Orthorhombic NdMn6Pb6 from first principles

The starting structure is that of YFe6Ga6 (Immm), with Y replaced by Nd, Fe replaced by Mn, and Ga replaced by Pb.

Method
VASP relaxed the atoms and the lattice in PBE, with PBE PAW potentials (Mn_pv, Nd_3, Pb_d), a 520 eV cutoff, Gaussian smearing of 0.1 eV and 5×3×3 k-points along the computed cell's own vectors. The spins are collinear and spin–orbit coupling is left out, so no moment has an orbital part. An atom's moment is the part within a sphere round it, so the atoms' moments needn't add up to the cell's. In a test, such moments on V to Ni lay typically 0.2 to 0.4 μB from measured ordered moments. In a test, a search of spin orders like the one below ended with antiparallel spins for three in four known antiferromagnets, and with parallel ones for seven in eight ferromagnets.

Computing times, on virtual CPUs of a shared server
Method | k-points | Work | Runs | Total CPU time
PBE (VASP) | 5×3×3 | 1 cell of 26 atoms, relaxed | 13 | 14 h
A total includes any relaxation, mostly from another method's geometry, and further runs for band edges, spin states, other properties or references, whose cells and meshes can differ.

The 4f electrons of Nd are frozen in the core, as in Nd³⁺, so no computed moment includes theirs. By Hund's rules the free ion has 3.27 μB, from spin and orbit together, and a crystal's field can lower that. The PBE formation energy is against the pure elements, each relaxed by the same method, and has no fitted corrections. In a test on known compounds, such values lay typically 0.05 eV per atom from measured enthalpies, and over 0.18 in one case of ten.

Structure
The crystal is orthorhombic (Immm). Its 26-atom cell in extended XYZ format, in Å:
26
Lattice="5.7704 0 0 0 -9.6288 0 0 0 -10.0602" pbc="T T T"
Mn 0 -7.229 -5.03
Mn 2.885 -7.214 0
Mn 1.443 -7.222 -2.515
Mn 1.443 -2.407 -7.545
Mn 4.328 -7.222 -7.545
Mn 1.443 -7.222 -7.545
Mn 2.885 -2.415 0
Mn 0 -2.4 -5.03
Mn 4.328 -2.407 -7.545
Mn 4.328 -7.222 -2.515
Mn 1.443 -2.407 -2.515
Mn 4.328 -2.407 -2.515
Nd 0 0 0
Nd 2.885 -4.814 -5.03
Pb 0 -6.414 0
Pb 0 -3.215 0
Pb 0 0 -3.387
Pb 0 0 -6.673
Pb 2.885 0 -8.4
Pb 0 -4.814 -6.69
Pb 2.885 -1.6 -5.03
Pb 2.885 -8.029 -5.03
Pb 2.885 -4.814 -8.417
Pb 2.885 -4.814 -1.643
Pb 0 -4.814 -3.37
Pb 2.885 0 -1.66

Spin moments in μB, without the 4f electrons of Nd, in the same order of atoms:
PBE: 3.47 3.47 −3.42 3.42 −3.42 −3.42 −3.47 −3.47 3.42 −3.42 3.42 3.42 0.00 0.00 0.02 −0.02 0.00 0.00 0.00 0.00 −0.02 0.02 0.00 0.00 0.00 0.00

Results
Net spin moment of the 26-atom cell, without the 4f electrons of Nd: PBE gives 0.00 μB
Formation energy: PBE gives 0.225 eV/atom
Volume: PBE gives 21.50 Å³ per atom

In PBE the state given has antiparallel spins that cancel, and no gap or one of under 0.1 eV. Its spins started with sizes of 4 μB on Mn. The cell was doubled to hold this order. The crystal was first relaxed from a start with parallel spins, and two other patterns of signs were then tried at that geometry. The lower lay 13 meV per atom of Mn below the first state, so it was relaxed in its turn and is the one given. The first had parallel spins, with a net moment of 39.66 μB for this cell. An order that wasn't tried may lie lower. The relaxation kept the symmetry of the atoms and their starting spins. Any distortions of under 0.02 Å were then averaged out.

As the formation energy is positive, the crystal is unstable against its elements in this method.